Relaxed structures: MgSiP2

Biaxial strain was applied to MgSiP2 in the (001) plane. Positive strain is tensile. The atoms and the rest of the lattice relaxed, so that the only stress is the imposed one.

MgSiP2 (I-42d), -1.5% biaxial strain in the (001) plane, relaxed in PBE (VASP):
{"group": "I-42d", "cell": {"a": 5.66, "c": 10.474}, "sites": [["Mg", "4b", 0, 0, 0.5], ["P", "8d", 0.209, 0.75, 0.125], ["Si", "4a", 0, 0, 0]]}

MgSiP2 (I-42d), +1.5% biaxial strain in the (001) plane, relaxed in PBE (VASP):
{"group": "I-42d", "cell": {"a": 5.833, "c": 10.014}, "sites": [["Mg", "4b", 0, 0, 0.5], ["P", "8d", 0.2065, 0.75, 0.125], ["Si", "4a", 0, 0, 0]]}

MgSiP2 (I-42d), +3% biaxial strain in the (001) plane, relaxed in PBE (VASP):
{"group": "I-42d", "cell": {"a": 5.919, "c": 9.766}, "sites": [["Mg", "4b", 0, 0, 0.5], ["P", "8d", 0.2052, 0.75, 0.125], ["Si", "4a", 0, 0, 0]]}

MgSiP2 (I-42d), +3% biaxial strain in the (001) plane, other dimensions held, relaxed in PBE (VASP):
{"group": "I-42d", "cell": {"a": 5.919, "c": 10.251}, "sites": [["Mg", "4b", 0, 0, 0.5], ["P", "8d", 0.2045, 0.75, 0.125], ["Si", "4a", 0, 0, 0]]}
